Monoclinic CaRu2S2O4 from first principles

CaRu2S2O4 was modelled from CaRu2O6 (P-31m) by replacing 33.3% of the O by S in an ordered pattern.

Our DFT code relaxed the cell in PBEsol, with our DFT code's soft PAW datasets, plane waves to 420 eV, Gaussian smearing of 0.1 eV. That geometry also served for PBEsol+SOC (VASP) and LDA (VASP). A copy was also relaxed with the machine-learned potential MACE-MPA-0.

Computing times, on virtual CPUs of a shared AMD EPYC server
Method | k-points | One run
PBEsol (our DFT code) | 7×7×7 | 2.3 min on 1 CPU
LDA (VASP) | 7×7×7 | not given
PBEsol+SOC (VASP) | 7×7×7 | not given
HSE12 (VASP) | 4×4×4 | not given
HSE06 (VASP) | 4×4×4 | not given
MACE-MPA-0 | n/a | under 1 s on 1 CPU
PBEsol+DMFT (w2dynamics) | 6×8×8 | not given
One run is the wall time to compute the 9-atom cell from scratch, at fixed geometry with those k-points, plus any analysis of its bands, orbitals and charges, which differs between methods. DMFT's k-points and times are for primitive cells, which can have fewer atoms, and one run covers its bands and all the iterations of its loop.

The formation energy's elemental references include the S8 molecule. The density of states is a broadened average over interpolated bands, and can be 20% or more from the value at the Fermi level itself. Bulk CaRu2S2O4 was computed with parallel spins. At its relaxed geometry under PBEsol, the lower of two antiparallel starts ends within 15 meV per magnetic atom, so the true order is left open.

The crystal is monoclinic (C2). Its primitive cell in extended XYZ format, in Å:
9
Lattice="5.4345 0.0146 0.1913 -2.7046 4.7137 0.1913 0.1767 0.3061 5.1332" pbc="T T T"
O 2.121 0.257 1.75
O 3.745 3.069 3.766
O 1.708 3.209 1.801
O 0.981 1.951 3.714
S 0.739 4.871 4.363
S -0.942 1.959 1.153
Ca -2.189 4.416 0.191
Ru 0.058 3.323 2.758
Ru 2.701 1.797 2.758

Formation energy (eV/atom): MACE-MPA-0 gives −1.231
Volume per atom (Å³): MACE-MPA-0 gives 15.13
Bulk modulus (GPa): MACE-MPA-0 gives 66
Density of states within 0.4 eV of E_F (states/eV per atom): PBEsol+SOC gives 0.70, LDA gives 0.71

r2SCAN in our DFT code has no result, as its electronic state failed the program's own checks. The hybrid HSE06 in our DFT code has no result, as its electronic state failed the program's own checks. Dynamical mean-field theory (PBEsol+DMFT in w2dynamics; U = 4.8 eV and J = 0.62 eV on Ru d; a static U of 8 eV on O p and 3 eV on S p) describes the paramagnet at 600 K. Such results depend on U and J, and some true Mott insulators stay metals. The paramagnet is a metal whose quasiparticles are damped, so its mass enhancement is rough. It has a mass enhancement of 1.6 and unscreened d moments of up to 0.8 μB.

At 0 K, PBEsol finds no imaginary vibration at the zone centre.